SnMoTe4 (Cm)

SnMoTe4 was built from SnMoSe4 (Cm; itself made from MoSe2 by substitution) by replacing Se by Te.

Method
The geometry is from r2SCAN+rVV10 (our DFT code, 500 eV cutoff) under symmetry constraints. Single-point runs followed with the hybrid HSE06 (our DFT code) and the hybrid HISS+SOC (our DFT code). Values from rVV10 (our DFT code) follow a separate relaxation.

Computing times, on virtual CPUs of a shared AMD EPYC server
Method | k-points | One run
r2SCAN+rVV10 (our DFT code) | 10×5×10 | 3.7 min on 1 CPU
rVV10 (our DFT code) | 10×5×10 | 2.2 min on 1 CPU
r2SCAN (VASP) | 10×5×10 | not given
HSE06 (our DFT code) | 8×4×8 | 1.8 min on 6 CPUs
HISS+SOC (our DFT code) | 8×4×8 | 8.1 min on 16 CPUs
One run is the wall time to compute the 6-atom cell from scratch, at fixed geometry with those k-points, plus any analysis of its bands, orbitals and charges, which differs between methods.

A machine-learned potential finds that this structure, once disturbed, distorts and gains at least 5 meV per atom. HSE06 tends to make a metal's bands too wide and its moments too large, so a GGA is often nearer to measurement. HISS+SOC tends to make a metal's bands too wide and its moments too large, so a GGA is often nearer to measurement. HISS is a doubly range-separated hybrid on PBE, with exact exchange only at middle range. The density of states is a broadened average over interpolated bands, and can be 20% or more from the value at the Fermi level itself.

Structure
The crystal is monoclinic (Cm). Its primitive cell in fractional coordinates:
a, b, c = 3.707, 7.257, 6.767 Å; α, β, γ = 101.98°, 105.9°, 90°
Te 0.6356 0.2425 0.2711
Te 0.3665 0.147 0.7331
Te 0.1406 0.6824 0.2813
Te 0.8587 0.5678 0.7174
Mo 0.0056 0.3448 0.0112
Sn 0.494 0.8491 0.988

Properties
Property | Method and value
Formation energy (eV/atom) | r2SCAN+rVV10 gives −0.052, rVV10 gives −0.004
Volume per atom (Å³) | r2SCAN+rVV10 gives 28.50, rVV10 gives 30.17
Bulk modulus (GPa) | rVV10 gives 36
Density of states at E_F (states/eV per atom) | r2SCAN+rVV10 gives 0.52, HSE06 gives 0.41, rVV10 gives 0.63, HISS+SOC gives 0.40
Shear modulus (GPa) | rVV10 gives 13
Debye temperature from elasticity (K) | rVV10 gives 148
Highest phonon at Γ (cm⁻¹) | r2SCAN+rVV10 gives 222, rVV10 gives 203

It has no band gap in r2SCAN+rVV10, and the states at the Fermi level are mainly Te p and Mo d. It has none in HSE06 or HISS+SOC either.

Stability
At 0 K, r2SCAN+rVV10 finds no imaginary vibration at the zone centre.